Relaxed structures: TiMoTe4

The amount of Bi in a sheet of TiMoTe4 was varied, by putting it in place of one Ti atom in cells of 36 and 24 atoms. In each cell the atoms and the in-plane lattice relaxed.

A sheet of TiMoTe4, relaxed in PBEsol (GPAW):
6
Lattice="6.4244 0 0 0 3.2702 0 0 0 17.1126" pbc="T T F"
Te 6.018 0 6.48
Te 2.863 1.635 6.973
Mo 5.286 1.635 8.489
Ti 1.272 0 8.616
Te 3.743 0 10.108
Te 0.444 1.635 10.656

Bi substituting for Ti in a sheet of TiMoTe4, 16.7% Bi, relaxed in PBEsol (GPAW):
36
Lattice="-6.5214 9.8546 0 -6.5214 -9.8546 0 0 0 17.1126" pbc="T T F"
Te -6.93 0 6.417
Te -0.973 0 6.428
Te -6.853 -6.632 6.526
Te -6.856 -3.337 6.455
Te -6.856 3.337 6.455
Te -6.853 6.632 6.526
Te -9.984 -1.876 6.808
Te -9.984 1.876 6.808
Te -3.543 -4.982 6.978
Te -3.543 4.982 6.978
Te -3.598 -1.75 7.075
Te -3.598 1.75 7.075
Mo -7.661 -1.64 8.422
Mo -7.661 1.64 8.422
Mo -7.659 -4.925 8.475
Ti -5.194 0 8.511
Mo -7.659 4.925 8.475
Ti -5.266 -3.39 8.621
Mo -1.18 -1.697 8.574
Bi -11.729 0 8.632
Mo -1.18 1.697 8.574
Ti -5.266 3.39 8.621
Ti -5.253 -6.651 8.672
Ti -5.253 6.651 8.672
Te -9.255 -3.257 10.048
Te -9.255 3.257 10.048
Te -2.772 -3.34 10.059
Te -8.982 0 10.144
Te -2.767 0 10.07
Te -2.772 3.34 10.059
Te -5.975 -1.65 10.566
Te -5.975 1.65 10.566
Te -6.139 -4.915 10.704
Te -6.139 4.915 10.704
Te -6.246 -7.933 10.885
Te -6.246 7.933 10.885

Bi substituting for Ti in a sheet of TiMoTe4, 25% Bi, relaxed in PBEsol (GPAW):
24
Lattice="-6.562 6.5404 0 -6.562 -6.5404 0 0 0 17.1126" pbc="T T F"
Te -6.926 0 6.396
Te -1.102 0 6.417
Te -6.816 -3.379 6.511
Te -6.816 3.379 6.511
Te -9.987 -1.766 6.778
Te -9.987 1.766 6.778
Te -3.589 -1.776 7.054
Te -3.589 1.776 7.054
Mo -7.672 -1.632 8.409
Mo -7.672 1.632 8.409
Ti -5.246 0 8.523
Mo -7.768 -4.847 8.562
Mo -7.768 4.847 8.562
Ti -5.293 -3.459 8.704
Bi -11.825 0 8.664
Ti -5.293 3.459 8.704
Te -2.83 0 10.024
Te -9.342 -3.187 10.053
Te -9.019 0 10.11
Te -9.342 3.187 10.053
Te -6.027 -1.616 10.6
Te -6.027 1.616 10.6
Te -6.336 -4.713 10.909
Te -6.336 4.713 10.909
